Crystal record: MgYNO (P4/mmm)

MgYNO was derived from MgScNO (P4/mmm) by replacing Sc by Y.

HSE06: hybrid DFT (VASP), gave the structure
r2SCAN: meta-GGA DFT (VASP), relaxed for itself
RPA@r2SCAN: random-phase approximation (VASP), at the HSE06 geometry

Computing times, on virtual CPUs of a shared Intel Xeon server
Method | k-points | One run
HSE06 (VASP) | 7×7×5 | 5.5 min on 12 CPUs
r2SCAN (VASP) | 10×10×7 | 71 s on 1 CPU
r2SCAN+rVV10 (VASP) | 10×10×7 | 83 s on 1 CPU
HSE12s (VASP) | 5×5×4 | 4.2 min on 2 CPUs
RPA@r2SCAN (VASP) | n/a | 23 min on 8 CPUs
One run is the wall time to compute the 4-atom cell from scratch, at fixed geometry with those k-points, plus any analysis of its bands, orbitals and charges, which differs between methods. Semilocal runs correct the energies, forces and stresses of HSE06 (VASP) for a coarse k-mesh, and a single run's time leaves them out. The RPA's time for a cell covers about twenty starts of its program, on the primitive cell and several k-meshes, which count as one run.

The RPA's numerical error is about 5 meV per atom in a crystal with a clear gap and 15 in one without, or at times three times that, so it doesn't resolve smaller differences.

Tetragonal, P4/mmm (No. 123), with a = 3.343 Å, c = 4.498 Å
N 1b (0, 0, 1/2)
O 1c (1/2, 1/2, 0)
Mg 1a (0, 0, 0)
Y 1d (1/2, 1/2, 1/2)

Y has 4 N at 2.36 and 2 O at 2.25 Å; Mg has 2 N at 2.25 and 4 O at 2.36 Å.

Band gap (eV): HSE06 gives 2.20, r2SCAN gives 1.55
Formation energy (eV/atom): HSE06 gives −2.213, r2SCAN gives −2.354, RPA@r2SCAN gives −2.328
Volume per atom (Å³): HSE06 gives 12.56, r2SCAN gives 12.67
Harmonic-mean electron mass (m_e): r2SCAN gives 0.304

In HSE06 the gap is direct; the valence edge is mainly N p; the conduction edge is mainly Y d. Local-orbital PBEsol in the program SIESTA disagrees on the band gap, giving 0.96 eV. PBEsol in the program VASP disagrees on the band gap, giving 0.97 eV.

At 0 K, PBEsol in the program VASP finds it unstable, with imaginary vibration at the zone centre (down to 59i cm⁻¹).